Relaxed structures: Y2ScAu

Films of Y2ScAu with (100) faces were cut to different thicknesses. Each has the bulk's composition, and bare surfaces. Indices refer to the conventional cell of the ordered crystal (Imm2). The in-plane lattice was held at the bulk's, and all atoms relaxed.

The (100) surface of Y2ScAu (Imm2), 3.6 Å film, relaxed in r2SCAN (VASP):
8
Lattice="5.1754 0 0 0 11.11 0 0 0 14.7871" pbc="T T F"
Y 0 7.951 6.289
Y 2.588 5.266 6.387
Sc 2.588 10.544 6.491
Au 0 2.463 7.26
Au 2.588 8.018 7.527
Sc 0 4.989 8.296
Y 0 10.821 8.4
Y 2.588 2.396 8.498

The (100) surface of Y2ScAu (Imm2), 3.6 Å film, relaxed in PBEsol (VASP):
8
Lattice="5.0926 0 0 0 10.9024 0 0 0 14.7871" pbc="T T F"
Y 0 7.792 6.275
Y 2.546 5.135 6.415
Sc 2.546 10.383 6.488
Au 0 2.423 7.232
Au 2.546 7.874 7.555
Sc 0 4.932 8.3
Y 0 10.587 8.373
Y 2.546 2.341 8.512

The (100) surface of Y2ScAu (Imm2), 5.4 Å film, relaxed in r2SCAN (VASP):
12
Lattice="5.1754 0 0 0 11.11 0 0 0 16.5743" pbc="T T F"
Y 2.588 5.244 6.415
Au 0 2.836 6.6
Y 0 7.98 6.665
Sc 2.588 10.175 6.782
Y 0 0.293 8.287
Y 2.588 2.424 8.287
Sc 0 4.883 8.287
Au 2.588 7.492 8.287
Sc 2.588 10.175 9.792
Y 0 7.98 9.91
Au 0 2.836 9.974
Y 2.588 5.244 10.16

The (100) surface of Y2ScAu (Imm2), 5.4 Å film, relaxed in PBEsol (VASP):
12
Lattice="5.0926 0 0 0 10.9024 0 0 0 16.5743" pbc="T T F"
Y 2.546 5.138 6.433
Au 0 2.747 6.633
Y 0 7.847 6.676
Sc 2.546 10.045 6.777
Y 0 0.223 8.287
Y 2.546 2.354 8.287
Sc 0 4.815 8.287
Au 2.546 7.352 8.287
Sc 2.546 10.045 9.797
Au 0 2.747 9.941
Y 0 7.847 9.899
Y 2.546 5.138 10.141

The (100) surface of Y2ScAu (Imm2), 7.1 Å film, relaxed in r2SCAN (VASP):
16
Lattice="5.1754 0 0 0 11.11 0 0 0 18.3614" pbc="T T F"
Y 2.588 5.218 6.528
Y 0 7.886 6.497
Sc 2.588 10.295 6.547
Au 0 2.787 6.787
Au 2.588 7.867 7.788
Y 0 0.145 8.209
Y 2.588 2.412 8.434
Sc 0 4.728 8.577
Sc 2.588 10.283 9.785
Y 0 7.967 9.927
Y 2.588 5.7 10.152
Au 0 2.312 10.574
Au 2.588 8.342 11.575
Sc 0 4.74 11.814
Y 0 10.773 11.834
Y 2.588 2.331 11.864

The (100) surface of Y2ScAu (Imm2), 7.1 Å film, relaxed in PBEsol (VASP):
16
Lattice="5.0926 0 0 0 10.9024 0 0 0 18.3614" pbc="T T F"
Y 0 7.741 6.507
Y 2.546 5.11 6.561
Sc 2.546 10.184 6.587
Au 0 2.669 6.83
Au 2.546 7.76 7.824
Y 0 0.083 8.251
Y 2.546 2.352 8.453
Sc 0 4.666 8.555
Sc 2.546 10.117 9.806
Y 0 7.803 9.909
Y 2.546 5.534 10.11
Au 0 2.309 10.537
Au 2.546 8.12 11.532
Sc 0 4.733 11.775
Y 0 10.561 11.8
Y 2.546 2.29 11.854
